Relaxed structures: ZrNbSi2

The amount of Sc in ZrNbSi2 was varied, by putting it in place of one Zr atom in cells of 32 and 16 atoms. In each cell the atoms and the lattice relaxed.

Sc substituting for Zr in ZrNbSi2 (Pmc21), 12.5% Sc, relaxed in PBE (VASP):
32
Lattice="0 5.1883 6.7882 0 -5.186 6.7864 7.5207 -5.1872 -0.0009" pbc="T T T"
Zr 0 -0.646 1.188
Nb 5.636 -3.259 2.194
Si 5.651 -5.78 3.113
Si 1.87 -0.593 3.114
Si 0 -2.023 3.69
Si 3.757 -2.027 3.69
Zr 3.751 -4.552 4.584
Sc 0 0.639 4.581
Zr 3.77 0.635 4.585
Nb 5.643 -7.114 5.592
Nb 1.877 -1.927 5.592
Nb 5.642 -1.926 5.593
Si 1.876 -4.582 6.497
Si 5.645 -4.58 6.482
Si 1.876 0.607 6.483
Si 5.644 0.605 6.498
Si 0 -3.155 7.089
Si 3.759 -3.158 7.081
Si 0 2.023 7.078
Si 3.762 2.029 7.082
Zr 3.759 -5.819 7.98
Zr 0 -0.63 7.983
Zr 3.762 -0.632 7.981
Nb 1.885 -3.258 8.981
Nb 5.636 -3.262 8.984
Nb 1.884 1.926 8.985
Si 5.642 -5.794 9.887
Si 1.878 -0.607 9.888
Si 0 -2.038 10.479
Si 3.763 -2.026 10.477
Zr 0 0.638 11.372
Nb 1.879 -1.925 12.38

Sc substituting for Zr in ZrNbSi2 (Pmc21), 25% Sc, relaxed in PBE (VASP):
16
Lattice="-3.7555 5.1869 0.002 -3.7555 -5.1869 -0.002 3.7555 0.0027 6.7879" pbc="T T T"
Si -3.755 -3.162 0.295
Si -3.755 2.022 0.297
Zr -3.755 -0.634 1.194
Zr 0 -0.639 1.189
Nb -1.884 -3.258 2.195
Nb -1.872 1.929 2.197
Si -1.868 -0.595 3.113
Si -1.888 4.592 3.115
Si -3.755 -2.032 3.687
Si 0 -2.023 3.695
Zr -3.755 0.638 4.583
Sc 0 0.642 4.58
Nb -1.882 -1.929 5.596
Nb -1.874 3.258 5.598
Si -1.872 0.607 6.485
Si 1.872 0.607 6.485
